Relaxed structures: NbSe2Cl2

In NbSe2Cl2, every Se atom was replaced by S or Te. Each began in the structure of NbSe2Cl2, and the atoms and the lattice relaxed within its symmetry.

NbSe2Cl2 (C2/m), relaxed in r2SCAN+D3(BJ) (our DFT code):
{"group": "C2/m", "cell": {"a": 6.353, "b": 11.403, "c": 6.945, "beta": 111.82}, "sites": [["Cl", "8j", 0.2185, 0.2111, 0.7779], ["Nb", "4g", 0, 0.1295, 0], ["Se", "4i", 0.1345, 0.5, 0.8573], ["Se", "4i", 0.1458, 0, 0.3375]]}

NbSe2Cl2 (C2/m), relaxed in HSE06+D3(BJ) (VASP):
{"group": "C2/m", "cell": {"a": 6.246, "b": 11.246, "c": 6.709, "beta": 111.8}, "sites": [["Cl", "8j", 0.2175, 0.2116, 0.7717], ["Nb", "4g", 0, 0.1294, 0], ["Se", "4i", 0.1309, 0.5, 0.8558], ["Se", "4i", 0.1485, 0, 0.3462]]}

NbSe2Cl2 (C2/m), relaxed in optB88-vdW (CP2K):
{"group": "C2/m", "cell": {"a": 6.421, "b": 11.514, "c": 7.027, "beta": 112.36}, "sites": [["Cl", "8j", 0.2154, 0.2111, 0.7766], ["Nb", "4g", 0, 0.1302, 0], ["Se", "4i", 0.1311, 0.5, 0.8564], ["Se", "4i", 0.1471, 0, 0.3399]]}

NbS2Cl2 (C2/m), relaxed in r2SCAN+D3(BJ) (our DFT code):
{"group": "C2/m", "cell": {"a": 6.256, "b": 11.104, "c": 6.664, "beta": 110.93}, "sites": [["Cl", "8j", 0.2232, 0.2074, 0.7691], ["Nb", "4g", 0, 0.129, 0], ["S", "4i", 0.1516, 0, 0.326], ["S", "4i", 0.1551, 0.5, 0.8584]]}

NbS2Cl2 (C2/m), relaxed in rVV10 (our DFT code):
{"group": "C2/m", "cell": {"a": 6.307, "b": 11.253, "c": 6.644, "beta": 110.95}, "sites": [["Cl", "8j", 0.2233, 0.2071, 0.7653], ["Nb", "4g", 0, 0.1292, 0], ["S", "4i", 0.152, 0, 0.3313], ["S", "4i", 0.1531, 0.5, 0.8562]]}

NbS2Cl2 (C2/m), relaxed in HSE06+D3(BJ) (VASP):
{"group": "C2/m", "cell": {"a": 6.155, "b": 10.964, "c": 6.494, "beta": 111.08}, "sites": [["Cl", "8j", 0.2227, 0.2073, 0.7649], ["Nb", "4g", 0, 0.1289, 0], ["S", "4i", 0.152, 0.5, 0.8562], ["S", "4i", 0.1547, 0, 0.3314]]}

NbTe2Cl2 (C2/m), relaxed in rVV10 (our DFT code):
{"group": "C2/m", "cell": {"a": 6.603, "b": 12.162, "c": 7.577, "beta": 115.14}, "sites": [["Cl", "8j", 0.2116, 0.2162, 0.7907], ["Nb", "4g", 0, 0.1334, 0], ["Te", "4i", 0.1018, 0.5, 0.8482], ["Te", "4i", 0.1298, 0, 0.3463]]}

NbTe2Cl2 (C2/m), relaxed in HSE06+D3(BJ) (VASP):
{"group": "C2/m", "cell": {"a": 6.419, "b": 11.702, "c": 7.44, "beta": 113.91}, "sites": [["Cl", "8j", 0.2131, 0.2151, 0.793], ["Nb", "4g", 0, 0.1313, 0], ["Te", "4i", 0.1012, 0.5, 0.8471], ["Te", "4i", 0.1344, 0, 0.3443]]}

NbTe2Cl2 (C2/m), relaxed in optB88-vdW (CP2K):
{"group": "C2/m", "cell": {"a": 6.595, "b": 12.123, "c": 7.768, "beta": 114.75}, "sites": [["Cl", "8j", 0.2142, 0.2156, 0.7975], ["Nb", "4g", 0, 0.1329, 0], ["Te", "4i", 0.0994, 0.5, 0.847], ["Te", "4i", 0.1275, 0, 0.3378]]}

NbS2Cl2 (C2/m), held on the lattice of NbSe2Cl2, relaxed in r2SCAN+D3(BJ) (our DFT code):
{"group": "C2/m", "cell": {"a": 6.353, "b": 11.403, "c": 6.945, "beta": 111.82}, "sites": [["Cl", "8j", 0.2195, 0.2083, 0.7796], ["Nb", "4g", 0, 0.1279, 0], ["S", "4i", 0.1501, 0, 0.3133], ["S", "4i", 0.1594, 0.5, 0.8625]]}

NbS2Cl2 (C2/m), held on the lattice of NbSe2Cl2, relaxed in rVV10 (our DFT code):
{"group": "C2/m", "cell": {"a": 6.421, "b": 11.557, "c": 6.933, "beta": 111.97}, "sites": [["Cl", "8j", 0.2187, 0.208, 0.7759], ["Nb", "4g", 0, 0.1281, 0], ["S", "4i", 0.1507, 0, 0.3183], ["S", "4i", 0.1581, 0.5, 0.8604]]}

NbS2Cl2 (C2/m), held on the lattice of NbSe2Cl2, relaxed in HSE06+D3(BJ) (VASP):
{"group": "C2/m", "cell": {"a": 6.247, "b": 11.246, "c": 6.708, "beta": 111.79}, "sites": [["Cl", "8j", 0.2203, 0.208, 0.7739], ["Nb", "4g", 0, 0.1278, 0], ["S", "4i", 0.1517, 0, 0.3212], ["S", "4i", 0.1565, 0.5, 0.8587]]}
